Relaxed structures from a DFT study of Ir on Al's site in Al2O3 (R-3c)

They can include metastable forms and reference structures, such as a clean host or a free molecule. Learned potentials proposed many of the starting structures, and made any amorphous part.

A periodic cell (Al31IrO48, charge +2, net moment 2 μB), relaxed in HSE06:
80
Lattice="-4.7595 -8.2436 0 -9.5189 0 0 -4.7595 -2.7479 -8.6638" pbc="T T T"
Al -7.162 -4.192 -8.475
Al -11.849 -4.116 -8.46
Al -14.277 -8.251 -8.433
Al -9.541 -8.203 -8.45
O -13.336 -9.632 -7.588
O -8.591 -9.576 -7.611
O -11.175 -8.381 -7.572
O -15.927 -8.347 -7.591
O -13.54 -6.765 -7.592
O -8.794 -6.751 -7.59
O -10.967 -5.49 -7.592
O -6.195 -5.498 -7.583
O -13.5 -4.259 -7.578
O -8.778 -4.237 -7.591
O -6.383 -2.678 -7.597
O -11.176 -2.621 -7.576
Al -11.877 -6.854 -6.747
Al -7.155 -6.861 -6.745
Al -9.511 -2.77 -6.749
Ir -4.761 -2.755 -6.661
Al -16.565 -9.559 -6.273
Al -14.269 -5.603 -6.265
Al -9.516 -5.496 -6.261
Al -11.985 -9.55 -6.237
O -14.976 -9.73 -5.415
O -10.293 -9.708 -5.374
O -12.646 -8.1 -5.406
O -7.87 -8.144 -5.427
O -15.212 -6.895 -5.411
O -10.444 -6.865 -5.421
O -12.627 -5.597 -5.427
O -7.865 -5.613 -5.42
O -5.474 -4.072 -5.4
O -10.243 -4.006 -5.423
O -12.803 -2.715 -5.411
O -8.036 -2.75 -5.434
Al -9.5 -8.194 -4.557
Al -14.281 -8.242 -4.544
Al -11.864 -4.165 -4.549
Al -7.188 -4.135 -4.547
Al -11.902 -6.878 -4.086
Al -7.128 -6.869 -4.089
Al -9.524 -2.741 -4.091
Al -4.772 -2.736 -3.917
O -10.966 -8.248 -3.258
O -8.78 -6.98 -3.251
O -11.174 -5.391 -3.251
O -6.411 -5.374 -3.258
O -8.604 -4.115 -3.254
O -3.838 -4.129 -3.253
O -11.181 -2.864 -3.267
O -6.213 -8.244 -3.244
O -13.55 -6.982 -3.242
O -6.427 -2.86 -3.238
O -8.792 -1.26 -3.249
O -4.018 -1.251 -3.243
Al -9.52 -5.497 -2.42
Al -4.765 -5.511 -2.411
Al -7.152 -1.359 -2.412
Al -2.36 -1.372 -2.418
Al -14.276 -8.245 -1.918
Al -9.51 -8.241 -1.917
Al -11.9 -4.134 -1.921
Al -7.146 -4.115 -1.918
O -12.624 -8.357 -1.079
O -7.851 -8.363 -1.074
O -10.234 -6.761 -1.087
O -5.497 -6.764 -1.072
O -12.829 -5.499 -1.086
O -8.071 -5.483 -1.093
O -10.253 -4.25 -1.095
O -5.493 -4.235 -1.089
O -7.868 -2.63 -1.08
O -3.114 -2.647 -1.1
O -10.434 -1.386 -1.073
O -5.673 -1.375 -1.092
Al -11.88 -6.866 -0.28
Al -7.161 -6.838 -0.293
Al -9.522 -2.788 -0.284
Al -4.762 -2.752 -0.242

A periodic cell (Al31IrO48, charge +1, net moment 1 μB), relaxed in HSE06:
80
Lattice="-4.7595 -8.2436 0 -9.5189 0 0 -4.7595 -2.7479 -8.6638" pbc="T T T"
Al -14.276 -8.245 -8.43
Al -9.534 -8.212 -8.446
Al -7.156 -4.16 -8.448
Al -11.858 -4.123 -8.448
O -13.364 -9.619 -7.586
O -8.564 -9.546 -7.617
O -11.17 -8.369 -7.577
O -15.918 -8.343 -7.586
O -13.541 -6.772 -7.587
O -8.788 -6.75 -7.589
O -10.966 -5.5 -7.59
O -6.202 -5.495 -7.579
O -13.495 -4.297 -7.614
O -8.793 -4.238 -7.589
O -6.477 -2.655 -7.613
O -11.175 -2.627 -7.579
Al -11.885 -6.865 -6.745
Al -7.146 -6.863 -6.745
Al -9.518 -2.761 -6.745
Ir -4.759 -2.752 -6.676
Al -16.599 -9.577 -6.271
Al -11.959 -9.586 -6.264
Al -14.27 -5.565 -6.269
Al -9.517 -5.497 -6.263
O -14.989 -9.73 -5.414
O -10.292 -9.701 -5.373
O -12.636 -8.119 -5.412
O -7.869 -8.138 -5.421
O -15.205 -6.886 -5.413
O -10.441 -6.867 -5.419
O -12.626 -5.606 -5.421
O -7.867 -5.613 -5.419
O -5.487 -4.068 -5.375
O -10.243 -4.012 -5.42
O -12.775 -2.723 -5.381
O -8.054 -2.75 -5.423
Al -14.277 -8.245 -4.559
Al -9.503 -8.206 -4.558
Al -11.872 -4.155 -4.558
Al -7.177 -4.131 -4.557
Al -11.9 -6.878 -4.092
Al -7.129 -6.869 -4.092
Al -9.523 -2.743 -4.093
Al -4.762 -2.748 -3.966
O -10.97 -8.246 -3.252
O -8.783 -6.979 -3.253
O -11.169 -5.389 -3.254
O -6.41 -5.38 -3.252
O -8.599 -4.12 -3.255
O -11.172 -2.863 -3.254
O -6.213 -8.243 -3.248
O -13.547 -6.984 -3.248
O -3.832 -4.128 -3.243
O -6.418 -2.861 -3.24
O -8.791 -1.261 -3.25
O -4.024 -1.256 -3.242
Al -9.517 -5.497 -2.414
Al -4.758 -5.509 -2.41
Al -7.148 -1.368 -2.41
Al -2.366 -1.37 -2.41
Al -14.277 -8.245 -1.921
Al -9.516 -8.242 -1.921
Al -11.894 -4.126 -1.921
Al -7.14 -4.124 -1.921
O -12.623 -8.357 -1.08
O -7.866 -8.361 -1.091
O -10.241 -6.758 -1.09
O -5.489 -6.761 -1.079
O -12.82 -5.494 -1.094
O -8.063 -5.495 -1.09
O -10.245 -4.241 -1.091
O -5.487 -4.234 -1.088
O -7.862 -2.639 -1.094
O -3.108 -2.642 -1.089
O -10.438 -1.38 -1.08
O -5.676 -1.376 -1.089
Al -11.885 -6.863 -0.268
Al -7.151 -6.863 -0.267
Al -9.513 -2.766 -0.268
Al -4.758 -2.75 -0.24

A periodic cell (Al31IrO48), relaxed in HSE06:
80
Lattice="-4.7595 -8.2436 0 -9.5189 0 0 -4.7595 -2.7479 -8.6638" pbc="T T T"
Al -14.276 -8.245 -8.427
Al -9.525 -8.225 -8.438
Al -11.875 -4.126 -8.438
Al -7.15 -4.14 -8.438
O -13.378 -9.611 -7.585
O -8.531 -9.518 -7.626
O -11.168 -8.359 -7.582
O -15.907 -8.338 -7.585
O -13.542 -6.784 -7.585
O -8.785 -6.747 -7.589
O -10.966 -5.505 -7.589
O -6.211 -5.496 -7.582
O -13.492 -4.341 -7.626
O -8.798 -4.237 -7.588
O -11.171 -2.633 -7.583
O -6.527 -2.632 -7.627
Al -11.892 -6.872 -6.744
Al -7.138 -6.867 -6.744
Al -9.519 -2.752 -6.744
Ir -4.756 -2.749 -6.657
Al -16.632 -9.596 -6.276
Al -11.929 -9.609 -6.276
Al -14.268 -5.53 -6.275
Al -9.517 -5.497 -6.266
O -14.995 -9.73 -5.416
O -12.633 -8.127 -5.416
O -7.868 -8.133 -5.416
O -15.201 -6.881 -5.416
O -10.441 -6.863 -5.416
O -12.623 -5.609 -5.416
O -7.871 -5.616 -5.417
O -10.238 -4.015 -5.417
O -8.059 -2.752 -5.416
O -10.311 -9.674 -5.347
O -5.503 -4.096 -5.347
O -12.736 -2.722 -5.346
Al -14.276 -8.245 -4.57
Al -9.509 -8.213 -4.559
Al -11.872 -4.146 -4.559
Al -7.168 -4.133 -4.559
Al -11.901 -6.876 -4.096
Al -7.13 -6.873 -4.096
Al -9.518 -2.742 -4.096
Al -4.757 -2.749 -4.039
O -6.213 -8.245 -3.25
O -8.787 -6.978 -3.255
O -11.165 -5.387 -3.255
O -8.598 -4.125 -3.256
O -8.789 -1.26 -3.251
O -10.976 -8.237 -3.24
O -13.548 -6.983 -3.25
O -6.414 -5.391 -3.24
O -3.829 -4.123 -3.242
O -11.158 -2.862 -3.24
O -6.41 -2.866 -3.242
O -4.031 -1.258 -3.242
Al -9.516 -5.497 -2.409
Al -4.753 -5.502 -2.41
Al -7.143 -1.377 -2.41
Al -2.375 -1.369 -2.41
Al -14.276 -8.245 -1.916
Al -9.523 -8.244 -1.925
Al -11.893 -4.118 -1.925
Al -7.134 -4.129 -1.925
O -12.624 -8.361 -1.082
O -7.878 -8.358 -1.107
O -10.247 -6.757 -1.091
O -5.485 -6.758 -1.083
O -12.813 -5.486 -1.106
O -8.061 -5.5 -1.091
O -10.241 -4.237 -1.091
O -5.484 -4.236 -1.086
O -7.859 -2.648 -1.107
O -3.108 -2.637 -1.086
O -10.442 -1.375 -1.082
O -5.68 -1.377 -1.086
Al -11.896 -6.86 -0.258
Al -7.147 -6.876 -0.258
Al -9.507 -2.756 -0.258
Al -4.757 -2.749 -0.24

A periodic cell (Al31IrO48, charge -1, net moment 1 μB), relaxed in HSE06:
80
Lattice="-4.7595 -8.2436 0 -9.5189 0 0 -4.7595 -2.7479 -8.6638" pbc="T T T"
Al -14.25 -8.236 -8.424
Al -9.506 -8.215 -8.439
Al -11.874 -4.112 -8.44
Al -7.144 -4.141 -8.443
O -8.417 -9.374 -7.667
O -13.476 -4.374 -7.654
O -6.568 -2.629 -7.658
O -13.375 -9.607 -7.585
O -11.159 -8.352 -7.589
O -15.841 -8.308 -7.581
O -13.531 -6.783 -7.587
O -8.773 -6.721 -7.593
O -10.96 -5.5 -7.593
O -6.21 -5.489 -7.575
O -8.797 -4.228 -7.594
O -11.155 -2.628 -7.594
Al -11.895 -6.87 -6.75
Al -7.12 -6.876 -6.744
Ir -4.768 -2.762 -6.715
Al -9.515 -2.743 -6.748
Al -16.658 -9.609 -6.298
Al -11.904 -9.625 -6.284
Al -9.51 -5.498 -6.27
Al -14.282 -5.475 -6.249
O -14.996 -9.734 -5.421
O -12.628 -8.132 -5.422
O -7.86 -8.134 -5.413
O -15.199 -6.888 -5.412
O -10.435 -6.868 -5.424
O -12.612 -5.613 -5.421
O -7.878 -5.624 -5.407
O -10.231 -4.017 -5.422
O -8.055 -2.758 -5.415
O -12.718 -2.737 -5.354
O -10.323 -9.672 -5.342
O -5.517 -4.23 -5.157
Al -14.274 -8.247 -4.583
Al -9.508 -8.233 -4.571
Al -11.87 -4.141 -4.568
Al -7.177 -4.15 -4.536
Al -11.896 -6.876 -4.105
Al -7.127 -6.879 -4.093
Al -4.773 -2.788 -4.113
Al -9.514 -2.74 -4.104
O -6.207 -8.252 -3.252
O -13.546 -6.982 -3.259
O -8.791 -6.984 -3.261
O -11.149 -5.387 -3.272
O -8.603 -4.127 -3.256
O -8.784 -1.26 -3.255
O -4.038 -1.273 -3.26
O -10.98 -8.234 -3.24
O -6.446 -5.432 -3.167
O -3.807 -4.113 -3.236
O -11.145 -2.857 -3.24
O -6.414 -2.869 -3.229
Al -9.514 -5.5 -2.411
Al -4.743 -5.494 -2.419
Al -7.138 -1.383 -2.413
Al -2.384 -1.37 -2.422
Al -14.27 -8.244 -1.913
Al -9.524 -8.247 -1.944
Al -11.884 -4.104 -1.944
Al -7.124 -4.132 -1.92
O -12.794 -5.467 -1.151
O -12.615 -8.352 -1.088
O -7.881 -8.354 -1.131
O -10.237 -6.753 -1.103
O -5.465 -6.759 -1.075
O -8.062 -5.497 -1.081
O -10.234 -4.23 -1.101
O -5.473 -4.229 -1.082
O -7.853 -2.651 -1.117
O -3.103 -2.629 -1.09
O -10.438 -1.376 -1.086
O -5.674 -1.374 -1.089
Al -7.139 -6.879 -0.264
Al -11.88 -6.824 -0.27
Al -9.497 -2.759 -0.25
Al -4.752 -2.741 -0.241

A periodic cell (Al31IrO48, charge -2), relaxed in HSE06:
80
Lattice="-4.7595 -8.2436 0 -9.5189 0 0 -4.7595 -2.7479 -8.6638" pbc="T T T"
Al -14.239 -8.232 -8.403
Al -9.503 -8.211 -8.435
Al -11.87 -4.094 -8.443
Al -7.139 -4.138 -8.426
O -8.373 -9.279 -7.661
O -13.458 -4.367 -7.699
O -6.572 -2.628 -7.659
O -13.373 -9.613 -7.57
O -15.807 -8.298 -7.564
O -11.165 -8.342 -7.583
O -13.528 -6.779 -7.601
O -8.773 -6.7 -7.581
O -10.962 -5.49 -7.586
O -6.223 -5.49 -7.561
O -8.801 -4.217 -7.582
O -11.153 -2.62 -7.592
Al -11.93 -6.852 -6.748
Al -7.106 -6.886 -6.729
Ir -4.78 -2.837 -6.72
Al -9.523 -2.736 -6.735
Al -16.697 -9.621 -6.303
Al -11.89 -9.636 -6.285
Al -9.515 -5.502 -6.262
Al -14.342 -5.299 -6.178
O -15.009 -9.734 -5.414
O -10.324 -9.699 -5.35
O -12.636 -8.134 -5.419
O -7.869 -8.136 -5.394
O -15.22 -6.886 -5.406
O -10.445 -6.873 -5.42
O -12.619 -5.599 -5.417
O -7.893 -5.618 -5.383
O -10.232 -4.015 -5.413
O -12.72 -2.762 -5.362
O -8.059 -2.758 -5.398
O -5.516 -4.423 -4.796
Al -9.523 -8.257 -4.573
Al -14.291 -8.232 -4.59
Al -11.871 -4.137 -4.553
Al -7.209 -4.148 -4.495
Al -11.907 -6.871 -4.109
Al -7.142 -6.882 -4.072
Al -4.799 -2.832 -4.141
Al -9.523 -2.726 -4.095
O -13.562 -6.969 -3.263
O -8.817 -6.994 -3.255
O -11.146 -5.391 -3.271
O -4.052 -1.286 -3.261
O -6.214 -8.259 -3.241
O -10.995 -8.239 -3.243
O -8.628 -4.122 -3.238
O -3.766 -4.083 -3.189
O -6.441 -2.86 -3.201
O -11.14 -2.847 -3.231
O -8.793 -1.248 -3.249
O -6.54 -5.513 -3.018
Al -9.526 -5.505 -2.394
Al -4.768 -5.47 -2.449
Al -7.152 -1.38 -2.405
Al -2.396 -1.37 -2.414
Al -14.277 -8.237 -1.898
Al -9.532 -8.247 -1.948
Al -11.887 -4.096 -1.929
Al -7.141 -4.138 -1.887
O -12.799 -5.459 -1.162
O -12.609 -8.336 -1.096
O -7.888 -8.346 -1.133
O -10.246 -6.755 -1.1
O -10.245 -4.225 -1.095
O -5.475 -4.218 -1.07
O -7.859 -2.648 -1.115
O -3.104 -2.617 -1.072
O -10.444 -1.379 -1.078
O -5.675 -1.367 -1.08
O -5.455 -6.764 -1.047
O -8.09 -5.498 -1.046
Al -7.133 -6.879 -0.258
Al -11.886 -6.797 -0.261
Al -9.493 -2.769 -0.218
Al -4.753 -2.733 -0.226

A periodic cell (Al31IrO48, charge -3, net moment 1 μB), relaxed in HSE06:
80
Lattice="-4.7595 -8.2436 0 -9.5189 0 0 -4.7595 -2.7479 -8.6638" pbc="T T T"
Al -7.181 -4.114 -8.493
Al -9.524 -8.255 -8.41
Al -14.301 -8.179 -8.404
Al -11.835 -4.12 -8.395
O -6.704 -2.539 -7.671
O -13.43 -9.538 -7.581
O -8.501 -9.523 -7.648
O -15.905 -8.319 -7.584
O -11.18 -8.327 -7.573
O -8.757 -6.771 -7.588
O -13.567 -6.721 -7.563
O -10.875 -5.58 -7.612
O -6.293 -5.52 -7.612
O -8.803 -4.226 -7.597
Ir -4.826 -3.256 -7.608
O -11.115 -2.59 -7.608
O -12.862 -4.412 -7.036
Al -11.908 -6.854 -6.708
Al -7.123 -6.888 -6.726
Al -9.508 -2.71 -6.744
Al -16.751 -9.68 -6.263
Al -9.51 -5.51 -6.281
Al -11.842 -9.627 -6.248
Al -14.208 -5.439 -6.189
O -15.016 -9.737 -5.406
O -12.641 -8.166 -5.391
O -7.883 -8.124 -5.426
O -15.198 -6.868 -5.407
O -10.428 -6.873 -5.412
O -7.885 -5.614 -5.404
O -10.248 -4.034 -5.434
O -8.074 -2.761 -5.418
O -10.323 -9.673 -5.317
O -12.615 -5.739 -5.247
O -5.525 -4.149 -5.235
O -12.722 -2.661 -5.214
Al -9.536 -8.253 -4.579
Al -11.918 -4.134 -4.612
Al -14.297 -8.254 -4.516
Al -7.158 -4.135 -4.545
Al -4.774 -2.752 -4.277
Al -7.152 -6.875 -4.099
Al -9.539 -2.749 -4.105
Al -11.918 -6.9 -4.033
O -6.263 -8.248 -3.293
O -8.804 -6.963 -3.255
O -11.16 -2.919 -3.255
O -4.082 -1.246 -3.251
O -10.979 -8.229 -3.22
O -13.58 -7.018 -3.199
O -11.159 -5.405 -3.225
O -6.466 -5.415 -3.191
O -8.618 -4.12 -3.247
O -3.848 -4.137 -3.245
O -6.436 -2.866 -3.227
O -8.799 -1.284 -3.234
Al -2.428 -1.392 -2.519
Al -9.532 -5.49 -2.395
Al -4.774 -5.504 -2.418
Al -7.145 -1.375 -2.412
Al -11.92 -4.119 -1.963
Al -9.543 -8.246 -1.942
Al -7.141 -4.099 -1.923
Al -14.282 -8.288 -1.693
O -10.59 -1.486 -1.303
O -12.512 -8.316 -1.16
O -7.917 -8.335 -1.138
O -10.239 -6.735 -1.094
O -5.542 -6.724 -1.087
O -12.824 -5.484 -1.117
O -8.087 -5.448 -1.077
O -10.26 -4.215 -1.081
O -5.498 -4.245 -1.085
O -3.167 -2.652 -1.116
O -7.883 -2.618 -1.062
O -5.673 -1.393 -1.078
Al -7.224 -6.834 -0.254
Al -9.584 -2.672 -0.256
Al -11.878 -6.831 -0.235
Al -4.756 -2.778 -0.246

A periodic cell (Al31IrO48, charge -4), relaxed in HSE06:
80
Lattice="-4.7595 -8.2436 0 -9.5189 0 0 -4.7595 -2.7479 -8.6638" pbc="T T T"
Al -7.156 -4.156 -8.463
Al -14.279 -8.18 -8.415
Al -9.531 -8.237 -8.405
Al -11.848 -4.105 -8.392
O -6.432 -5.665 -7.719
O -6.649 -2.57 -7.672
O -13.402 -9.551 -7.589
O -8.473 -9.433 -7.628
O -15.866 -8.331 -7.581
O -11.187 -8.33 -7.57
O -8.793 -6.767 -7.587
O -13.561 -6.712 -7.567
O -10.877 -5.588 -7.633
O -8.806 -4.222 -7.602
Ir -4.765 -3.365 -7.571
O -11.095 -2.57 -7.618
O -12.741 -4.358 -6.931
Al -7.15 -6.925 -6.739
Al -11.913 -6.849 -6.696
Al -9.505 -2.706 -6.743
Al -16.744 -9.667 -6.266
Al -11.839 -9.631 -6.252
Al -9.514 -5.508 -6.298
Al -14.226 -5.418 -6.226
O -15.008 -9.736 -5.412
O -12.642 -8.175 -5.397
O -7.901 -8.109 -5.442
O -15.21 -6.853 -5.421
O -10.431 -6.868 -5.418
O -7.897 -5.603 -5.407
O -10.251 -4.032 -5.447
O -8.068 -2.769 -5.432
O -10.327 -9.669 -5.319
O -12.629 -5.759 -5.249
O -5.525 -4.116 -5.238
O -12.735 -2.613 -5.199
Al -11.945 -4.13 -4.679
Al -9.543 -8.245 -4.581
Al -7.158 -4.134 -4.548
Al -14.304 -8.245 -4.448
Al -4.78 -2.737 -4.259
Al -7.157 -6.867 -4.12
Al -9.544 -2.742 -4.106
Al -11.933 -6.898 -4.03
O -6.319 -8.253 -3.355
O -8.81 -6.954 -3.264
O -8.614 -4.121 -3.254
O -3.857 -4.141 -3.265
O -11.167 -2.919 -3.274
O -8.786 -1.309 -3.255
O -4.094 -1.233 -3.251
O -10.976 -8.223 -3.232
O -13.572 -6.995 -3.229
O -11.159 -5.404 -3.237
O -6.466 -5.412 -3.197
O -6.437 -2.86 -3.224
Al -2.425 -1.372 -2.535
Al -9.536 -5.486 -2.404
Al -4.766 -5.534 -2.431
Al -7.162 -1.363 -2.424
Al -11.925 -4.11 -1.994
Al -9.543 -8.246 -1.942
Al -7.143 -4.092 -1.923
Al -14.238 -8.355 -1.27
O -10.618 -1.505 -1.314
O -12.447 -8.271 -1.18
O -3.197 -2.648 -1.161
O -7.918 -8.329 -1.135
O -10.222 -6.73 -1.097
O -5.533 -6.732 -1.065
O -12.819 -5.473 -1.126
O -8.072 -5.454 -1.075
O -5.501 -4.254 -1.096
O -10.25 -4.231 -1.108
O -7.888 -2.611 -1.062
O -5.675 -1.391 -1.083
Al -4.759 -2.776 -0.262
Al -7.219 -6.855 -0.244
Al -11.859 -6.796 -0.217
Al -9.636 -2.696 -0.21

A periodic cell (Al31IrO48, charge +4, net moment 2 μB), relaxed in HSE06:
80
Lattice="-4.7595 -8.2436 0 -9.5189 0 0 -4.7595 -2.7479 -8.6638" pbc="T T T"
Al -9.579 -8.175 -8.481
Al -7.171 -4.231 -8.484
Al -11.805 -4.103 -8.486
Al -14.276 -8.246 -8.437
O -8.683 -9.651 -7.601
O -13.324 -9.638 -7.594
O -15.947 -8.361 -7.597
O -11.185 -8.388 -7.565
O -8.807 -6.766 -7.595
O -13.544 -6.738 -7.595
O -10.969 -5.475 -7.596
O -6.179 -5.503 -7.572
O -8.772 -4.25 -7.597
O -13.504 -4.143 -7.573
O -6.303 -2.735 -7.597
O -11.175 -2.606 -7.576
Al -9.489 -2.787 -6.751
Al -7.177 -6.869 -6.747
Al -11.875 -6.83 -6.748
Ir -4.746 -2.752 -6.632
Al -9.517 -5.499 -6.259
Al -16.49 -9.542 -6.246
Al -12.023 -9.496 -6.227
Al -14.297 -5.659 -6.238
O -7.886 -8.172 -5.452
O -12.644 -5.569 -5.452
O -7.989 -2.755 -5.48
O -12.771 -2.709 -5.459
O -14.93 -9.735 -5.403
O -10.293 -9.739 -5.398
O -12.659 -8.07 -5.397
O -15.231 -6.925 -5.402
O -10.452 -6.863 -5.422
O -7.865 -5.623 -5.423
O -5.46 -4.054 -5.414
O -10.23 -3.996 -5.421
Al -9.496 -8.175 -4.55
Al -14.277 -8.24 -4.517
Al -11.851 -4.176 -4.545
Al -7.21 -4.145 -4.541
Al -11.901 -6.881 -4.077
Al -7.125 -6.869 -4.079
Al -9.538 -2.738 -4.07
Al -4.793 -2.744 -3.823
O -10.961 -8.254 -3.266
O -8.773 -6.986 -3.251
O -11.181 -5.394 -3.252
O -6.412 -5.368 -3.263
O -8.608 -4.107 -3.257
O -3.838 -4.135 -3.264
O -11.188 -2.863 -3.262
O -4.011 -1.255 -3.26
O -6.213 -8.248 -3.232
O -13.553 -6.982 -3.233
O -6.451 -2.857 -3.239
O -8.792 -1.262 -3.239
Al -9.519 -5.497 -2.433
Al -4.771 -5.512 -2.425
Al -7.156 -1.351 -2.418
Al -2.361 -1.373 -2.423
Al -14.276 -8.241 -1.91
Al -9.502 -8.237 -1.918
Al -11.903 -4.144 -1.917
Al -7.157 -4.104 -1.913
O -7.841 -8.373 -1.065
O -12.62 -8.337 -1.061
O -10.214 -6.76 -1.093
O -12.845 -5.509 -1.073
O -8.079 -5.466 -1.096
O -10.264 -4.265 -1.097
O -5.499 -4.227 -1.102
O -3.114 -2.655 -1.107
O -7.872 -2.61 -1.063
O -5.665 -1.373 -1.105
O -5.511 -6.771 -1.05
O -10.416 -1.387 -1.042
Al -11.84 -6.851 -0.318
Al -7.189 -6.821 -0.318
Al -9.53 -2.822 -0.309
Al -4.761 -2.752 -0.244

A periodic cell (Al31IrO48, charge +4, net moment 2 μB), relaxed in DD-RSH-CAM:
80
Lattice="-4.7595 -8.2436 0 -9.5189 0 0 -4.7595 -2.7479 -8.6638" pbc="T T T"
Al -9.595 -8.176 -8.479
Al -7.187 -4.276 -8.511
Al -11.796 -4.096 -8.493
Al -14.288 -8.242 -8.44
O -8.705 -9.66 -7.586
O -13.318 -9.625 -7.599
O -15.955 -8.371 -7.593
O -11.199 -8.386 -7.563
O -8.814 -6.768 -7.596
O -13.548 -6.736 -7.598
O -10.968 -5.47 -7.597
O -6.178 -5.518 -7.58
O -8.772 -4.26 -7.606
O -6.318 -2.79 -7.625
O -11.172 -2.598 -7.573
O -13.486 -4.144 -7.535
Al -9.476 -2.788 -6.762
Al -7.184 -6.875 -6.746
Al -11.875 -6.815 -6.748
Ir -4.694 -2.751 -6.594
Al -9.513 -5.496 -6.257
Al -16.467 -9.543 -6.225
Al -12.025 -9.458 -6.212
Al -14.298 -5.672 -6.239
O -7.955 -2.754 -5.523
O -14.911 -9.736 -5.399
O -10.289 -9.74 -5.415
O -7.877 -8.168 -5.449
O -12.663 -8.054 -5.386
O -15.231 -6.924 -5.396
O -10.454 -6.861 -5.425
O -12.643 -5.568 -5.449
O -7.858 -5.623 -5.429
O -5.444 -4.056 -5.428
O -10.219 -3.991 -5.423
O -12.756 -2.688 -5.406
Al -9.495 -8.175 -4.553
Al -7.203 -4.139 -4.553
Al -14.277 -8.236 -4.506
Al -11.842 -4.177 -4.545
Al -11.903 -6.878 -4.075
Al -7.127 -6.866 -4.082
Al -9.543 -2.736 -4.07
Al -4.775 -2.734 -3.809
O -10.962 -8.252 -3.269
O -8.776 -6.981 -3.257
O -11.183 -5.391 -3.254
O -6.411 -5.365 -3.267
O -8.602 -4.099 -3.271
O -3.839 -4.135 -3.25
O -11.189 -2.862 -3.263
O -6.208 -8.246 -3.233
O -13.559 -6.983 -3.223
O -6.439 -2.857 -3.24
O -8.791 -1.26 -3.239
O -4.018 -1.243 -3.243
Al -9.52 -5.493 -2.439
Al -4.773 -5.512 -2.423
Al -2.361 -1.366 -2.431
Al -7.157 -1.349 -2.421
Al -14.278 -8.243 -1.901
Al -9.501 -8.241 -1.924
Al -11.915 -4.152 -1.923
Al -7.159 -4.095 -1.925
O -7.845 -8.375 -1.067
O -12.619 -8.343 -1.057
O -10.211 -6.759 -1.098
O -12.855 -5.52 -1.066
O -8.091 -5.453 -1.109
O -10.273 -4.269 -1.102
O -5.508 -4.237 -1.101
O -3.125 -2.664 -1.114
O -7.876 -2.608 -1.065
O -5.67 -1.375 -1.106
O -5.526 -6.787 -1.021
O -10.425 -1.387 -1.034
Al -11.831 -6.857 -0.323
Al -7.225 -6.803 -0.338
Al -9.534 -2.834 -0.321
Al -4.775 -2.76 -0.242

A periodic cell (Al31IrO48, charge +3, net moment 3 μB), relaxed in DD-RSH-CAM:
80
Lattice="-4.7595 -8.2436 0 -9.5189 0 0 -4.7595 -2.7479 -8.6638" pbc="T T T"
Al -9.573 -8.185 -8.479
Al -7.16 -4.2 -8.478
Al -11.817 -4.105 -8.479
Al -14.276 -8.245 -8.435
O -13.335 -9.63 -7.592
O -8.667 -9.629 -7.569
O -15.945 -8.364 -7.593
O -11.187 -8.378 -7.577
O -8.805 -6.763 -7.594
O -13.547 -6.737 -7.593
O -10.969 -5.48 -7.595
O -6.184 -5.503 -7.579
O -13.517 -4.168 -7.568
O -8.776 -4.246 -7.594
O -6.363 -2.692 -7.571
O -11.178 -2.607 -7.579
Al -7.171 -6.868 -6.747
Al -11.877 -6.843 -6.746
Al -9.501 -2.78 -6.747
Ir -4.761 -2.75 -6.663
Al -9.517 -5.497 -6.262
Al -16.523 -9.557 -6.245
Al -12.013 -9.536 -6.245
Al -14.29 -5.642 -6.244
O -14.955 -9.733 -5.406
O -10.292 -9.739 -5.409
O -7.879 -8.158 -5.44
O -12.649 -8.093 -5.406
O -15.223 -6.914 -5.406
O -10.448 -6.867 -5.424
O -12.638 -5.588 -5.438
O -7.864 -5.621 -5.424
O -5.456 -4.051 -5.414
O -10.238 -4.005 -5.425
O -12.8 -2.704 -5.417
O -8.033 -2.75 -5.44
Al -14.275 -8.245 -4.528
Al -9.495 -8.184 -4.548
Al -11.856 -4.171 -4.548
Al -7.199 -4.136 -4.549
Al -11.901 -6.883 -4.086
Al -7.123 -6.869 -4.086
Al -9.526 -2.739 -4.086
Al -4.76 -2.748 -3.865
O -10.959 -8.251 -3.266
O -8.775 -6.985 -3.254
O -11.177 -5.393 -3.254
O -6.411 -5.368 -3.267
O -8.598 -4.111 -3.255
O -11.181 -2.87 -3.266
O -6.209 -8.245 -3.241
O -13.55 -6.986 -3.24
O -3.829 -4.138 -3.244
O -6.426 -2.859 -3.24
O -8.79 -1.258 -3.24
O -4.017 -1.251 -3.243
Al -9.516 -5.497 -2.428
Al -4.769 -5.517 -2.422
Al -7.15 -1.355 -2.421
Al -2.353 -1.375 -2.421
Al -14.277 -8.245 -1.913
Al -9.498 -8.243 -1.919
Al -11.904 -4.141 -1.918
Al -7.149 -4.108 -1.918
O -7.843 -8.367 -1.07
O -12.616 -8.342 -1.066
O -10.215 -6.759 -1.096
O -5.504 -6.759 -1.067
O -12.838 -5.513 -1.07
O -8.075 -5.473 -1.095
O -10.259 -4.263 -1.096
O -5.493 -4.23 -1.096
O -7.87 -2.614 -1.07
O -3.107 -2.648 -1.095
O -10.431 -1.391 -1.067
O -5.671 -1.372 -1.095
Al -11.838 -6.858 -0.309
Al -7.176 -6.829 -0.306
Al -9.534 -2.806 -0.308
Al -4.757 -2.749 -0.241
